Crystal record: Al3B5Sb8 (Pm)

Al3B5Sb8 was built from Al3B5N8 (Pm; itself made from BN by substitution) by replacing N by Sb.

How was it computed?
We optimised the atoms and lattice with plane-wave PBE+D3(BJ) in our DFT code, keeping the symmetry.

Computing times, on virtual CPUs of a shared Intel Xeon (Granite Rapids) server
Method | k-points | One run
PBE+D3(BJ) (our DFT code) | 5×9×2 | 3.8 min on 1 CPU
r2SCAN (our DFT code) | 5×9×2 | 1.9 min on 1 CPU
HSE06 (VASP) | 3×5×1 | not given
One run is the wall time to compute the 16-atom cell from scratch, at fixed geometry with those k-points, plus any analysis of its bands, orbitals and charges, which differs between methods.

An atom moved by 1.8 Å as the cell relaxed, so its bonds may not be those that it was built with. The cell's proportions changed by 34% as it relaxed. A machine-learned potential finds that this structure, once disturbed, distorts and gains at least 36 meV per atom. The density of states is a broadened average over interpolated bands, and can be 20% or more from the value at the Fermi level itself.

What does the calculation predict?
Method | Formation energy (eV/atom) | Volume per atom (Å³) | Density of states within 0.4 eV of E_F (states/eV per atom)
PBE+D3(BJ) | 0.420 | 21.21 | 0.24

It has no band gap in PBE+D3(BJ).

What is known of its stability?
In PBE+D3(BJ) it is unstable against its elements.

Where are the atoms?
The crystal is monoclinic (Pm). Its primitive cell in fractional coordinates:
a, b, c = 6.818, 3.66, 14.306 Å; α, β, γ = 90°, 108.08°, 90°
B 0.1976 0 0.3459
B 0.0524 0 0.6695
B 0.5541 0.5 0.154
B 0.2187 0.5 0.9147
B 0.5616 0.5 0.6782
Sb 0.218 0.5 0.0787
Sb 0.538 0 0.3961
Sb 0.1982 0.5 0.6206
Sb 0.0535 0 0.8337
Sb 0.6911 0 0.1033
Sb 0.0719 0.5 0.3995
Sb 0.6905 0 0.6037
Sb 0.5559 0.5 0.9201
Al 0.0948 0 0.1887
Al 0.6291 0 0.7895
Al 0.6748 0.5 0.3039